Relaxed structures: HfPtSe3Te

Biaxial strain was applied to HfPtSe3Te in the (0001) plane. Positive strain is tensile. The atoms and the rest of the lattice relaxed, so that the only stress is the imposed one.

HfPtSe3Te (P3m1), relaxed in r2SCAN+D3(BJ) (our DFT code):
{"group": "P3m1", "cell": {"a": 3.8, "c": 11.971}, "sites": [["Hf", "1a", 0, 0, 0.5063], ["Pt", "1a", 0, 0, 0.9909], ["Se", "1b", "1/3", "2/3", 0.634], ["Se", "1c", "2/3", "1/3", 0.377], ["Se", "1c", "2/3", "1/3", 0.8811], ["Te", "1b", "1/3", "2/3", 0.1108]]}

HfPtSe3Te (P3m1), relaxed in rVV10 (our DFT code):
{"group": "P3m1", "cell": {"a": 3.868, "c": 11.853}, "sites": [["Hf", "1a", 0, 0, 0.5063], ["Pt", "1a", 0, 0, 0.9906], ["Se", "1b", "1/3", "2/3", 0.6373], ["Se", "1c", "2/3", "1/3", 0.3738], ["Se", "1c", "2/3", "1/3", 0.8773], ["Te", "1b", "1/3", "2/3", 0.1148]]}

HfPtSe3Te (P3m1), relaxed in HSE06+D3(BJ) (our DFT code):
{"group": "P3m1", "cell": {"a": 3.759, "c": 11.259}, "sites": [["Hf", "1a", 0, 0, 0.5058], ["Pt", "1a", 0, 0, 0.9907], ["Se", "1b", "1/3", "2/3", 0.6428], ["Se", "1c", "2/3", "1/3", 0.3671], ["Se", "1c", "2/3", "1/3", 0.8762], ["Te", "1b", "1/3", "2/3", 0.1174]]}

HfPtSe3Te (P3m1), relaxed in optB88-vdW (CP2K):
{"group": "P3m1", "cell": {"a": 3.848, "c": 12.067}, "sites": [["Hf", "1a", 0, 0, 0.5058], ["Pt", "1a", 0, 0, 0.9902], ["Se", "1b", "1/3", "2/3", 0.6334], ["Se", "1c", "2/3", "1/3", 0.3765], ["Se", "1c", "2/3", "1/3", 0.8794], ["Te", "1b", "1/3", "2/3", 0.1147]]}

HfPtSe3Te (P3m1), -0.75% biaxial strain in the (0001) plane, relaxed in r2SCAN+D3(BJ) (our DFT code):
{"group": "P3m1", "cell": {"a": 3.772, "c": 12.053}, "sites": [["Hf", "1a", 0, 0, 0.5063], ["Pt", "1a", 0, 0, 0.9907], ["Se", "1b", "1/3", "2/3", 0.6342], ["Se", "1c", "2/3", "1/3", 0.377], ["Se", "1c", "2/3", "1/3", 0.8805], ["Te", "1b", "1/3", "2/3", 0.1113]]}

HfPtSe3Te (P3m1), -0.75% biaxial strain in the (0001) plane, relaxed in rVV10 (our DFT code):
{"group": "P3m1", "cell": {"a": 3.839, "c": 11.941}, "sites": [["Hf", "1a", 0, 0, 0.5064], ["Pt", "1a", 0, 0, 0.9904], ["Se", "1b", "1/3", "2/3", 0.6375], ["Se", "1c", "2/3", "1/3", 0.3738], ["Se", "1c", "2/3", "1/3", 0.8768], ["Te", "1b", "1/3", "2/3", 0.1152]]}

HfPtSe3Te (P3m1), -0.75% biaxial strain in the (0001) plane, relaxed in HSE06+D3(BJ) (our DFT code):
{"group": "P3m1", "cell": {"a": 3.731, "c": 11.332}, "sites": [["Hf", "1a", 0, 0, 0.5057], ["Pt", "1a", 0, 0, 0.9907], ["Se", "1b", "1/3", "2/3", 0.6429], ["Se", "1c", "2/3", "1/3", 0.3669], ["Se", "1c", "2/3", "1/3", 0.8756], ["Te", "1b", "1/3", "2/3", 0.1182]]}

HfPtSe3Te (P3m1), -0.75% biaxial strain in the (0001) plane, relaxed in optB88-vdW (CP2K):
{"group": "P3m1", "cell": {"a": 3.819, "c": 12.161}, "sites": [["Hf", "1a", 0, 0, 0.5059], ["Pt", "1a", 0, 0, 0.99], ["Se", "1b", "1/3", "2/3", 0.6336], ["Se", "1c", "2/3", "1/3", 0.3766], ["Se", "1c", "2/3", "1/3", 0.8788], ["Te", "1b", "1/3", "2/3", 0.1151]]}

HfPtSe3Te (P3m1), +0.75% biaxial strain in the (0001) plane, relaxed in r2SCAN+D3(BJ) (our DFT code):
{"group": "P3m1", "cell": {"a": 3.829, "c": 11.888}, "sites": [["Hf", "1a", 0, 0, 0.5062], ["Pt", "1a", 0, 0, 0.9911], ["Se", "1b", "1/3", "2/3", 0.6337], ["Se", "1c", "2/3", "1/3", 0.3771], ["Se", "1c", "2/3", "1/3", 0.8816], ["Te", "1b", "1/3", "2/3", 0.1103]]}

HfPtSe3Te (P3m1), +0.75% biaxial strain in the (0001) plane, relaxed in rVV10 (our DFT code):
{"group": "P3m1", "cell": {"a": 3.897, "c": 11.766}, "sites": [["Hf", "1a", 0, 0, 0.5062], ["Pt", "1a", 0, 0, 0.9909], ["Se", "1b", "1/3", "2/3", 0.637], ["Se", "1c", "2/3", "1/3", 0.3737], ["Se", "1c", "2/3", "1/3", 0.8779], ["Te", "1b", "1/3", "2/3", 0.1144]]}

HfPtSe3Te (P3m1), +0.75% biaxial strain in the (0001) plane, relaxed in HSE06+D3(BJ) (our DFT code):
{"group": "P3m1", "cell": {"a": 3.787, "c": 11.184}, "sites": [["Hf", "1a", 0, 0, 0.5056], ["Pt", "1a", 0, 0, 0.9911], ["Se", "1b", "1/3", "2/3", 0.6422], ["Se", "1c", "2/3", "1/3", 0.367], ["Se", "1c", "2/3", "1/3", 0.877], ["Te", "1b", "1/3", "2/3", 0.1171]]}

HfPtSe3Te (P3m1), +1.5% biaxial strain in the (0001) plane, relaxed in r2SCAN+D3(BJ) (our DFT code):
{"group": "P3m1", "cell": {"a": 3.857, "c": 11.805}, "sites": [["Hf", "1a", 0, 0, 0.5062], ["Pt", "1a", 0, 0, 0.9912], ["Se", "1b", "1/3", "2/3", 0.6334], ["Se", "1c", "2/3", "1/3", 0.3771], ["Se", "1c", "2/3", "1/3", 0.8822], ["Te", "1b", "1/3", "2/3", 0.1098]]}

HfPtSe3Te (P3m1), +1.5% biaxial strain in the (0001) plane, relaxed in rVV10 (our DFT code):
{"group": "P3m1", "cell": {"a": 3.926, "c": 11.68}, "sites": [["Hf", "1a", 0, 0, 0.5061], ["Pt", "1a", 0, 0, 0.9911], ["Se", "1b", "1/3", "2/3", 0.6367], ["Se", "1c", "2/3", "1/3", 0.3737], ["Se", "1c", "2/3", "1/3", 0.8784], ["Te", "1b", "1/3", "2/3", 0.114]]}

HfPtSe3Te (P3m1), +1.5% biaxial strain in the (0001) plane, relaxed in HSE06+D3(BJ) (our DFT code):
{"group": "P3m1", "cell": {"a": 3.815, "c": 11.109}, "sites": [["Hf", "1a", 0, 0, 0.5055], ["Pt", "1a", 0, 0, 0.9913], ["Se", "1b", "1/3", "2/3", 0.6419], ["Se", "1c", "2/3", "1/3", 0.3671], ["Se", "1c", "2/3", "1/3", 0.8776], ["Te", "1b", "1/3", "2/3", 0.1166]]}

HfPtSe3Te (P3m1), +1.5% biaxial strain in the (0001) plane, relaxed in optB88-vdW (CP2K):
{"group": "P3m1", "cell": {"a": 3.906, "c": 11.895}, "sites": [["Hf", "1a", 0, 0, 0.5052], ["Pt", "1a", 0, 0, 0.991], ["Se", "1b", "1/3", "2/3", 0.6326], ["Se", "1c", "2/3", "1/3", 0.3761], ["Se", "1c", "2/3", "1/3", 0.8807], ["Te", "1b", "1/3", "2/3", 0.1143]]}

HfPtSe3Te (P3m1), +1.5% biaxial strain in the (0001) plane, other dimensions held, relaxed in r2SCAN+D3(BJ) (our DFT code):
{"group": "P3m1", "cell": {"a": 3.857, "c": 11.971}, "sites": [["Hf", "1a", 0, 0, 0.5062], ["Pt", "1a", 0, 0, 0.9912], ["Se", "1b", "1/3", "2/3", 0.6319], ["Se", "1c", "2/3", "1/3", 0.3789], ["Se", "1c", "2/3", "1/3", 0.8834], ["Te", "1b", "1/3", "2/3", 0.1084]]}

HfPtSe3Te (P3m1), +1.5% biaxial strain in the (0001) plane, other dimensions held, relaxed in rVV10 (our DFT code):
{"group": "P3m1", "cell": {"a": 3.926, "c": 11.853}, "sites": [["Hf", "1a", 0, 0, 0.5062], ["Pt", "1a", 0, 0, 0.9911], ["Se", "1b", "1/3", "2/3", 0.6351], ["Se", "1c", "2/3", "1/3", 0.3755], ["Se", "1c", "2/3", "1/3", 0.8796], ["Te", "1b", "1/3", "2/3", 0.1125]]}

HfPtSe3Te (P3m1), +1.5% biaxial strain in the (0001) plane, other dimensions held, relaxed in HSE06+D3(BJ) (our DFT code):
{"group": "P3m1", "cell": {"a": 3.815, "c": 11.26}, "sites": [["Hf", "1a", 0, 0, 0.5055], ["Pt", "1a", 0, 0, 0.9914], ["Se", "1b", "1/3", "2/3", 0.6403], ["Se", "1c", "2/3", "1/3", 0.3687], ["Se", "1c", "2/3", "1/3", 0.8789], ["Te", "1b", "1/3", "2/3", 0.1153]]}

HfPtSe3Te (P3m1), +1.5% biaxial strain in the (0001) plane, other dimensions held, relaxed in optB88-vdW (CP2K):
{"group": "P3m1", "cell": {"a": 3.906, "c": 12.07}, "sites": [["Hf", "1a", 0, 0, 0.5064], ["Pt", "1a", 0, 0, 0.99], ["Se", "1b", "1/3", "2/3", 0.6319], ["Se", "1c", "2/3", "1/3", 0.3788], ["Se", "1c", "2/3", "1/3", 0.881], ["Te", "1b", "1/3", "2/3", 0.1118]]}
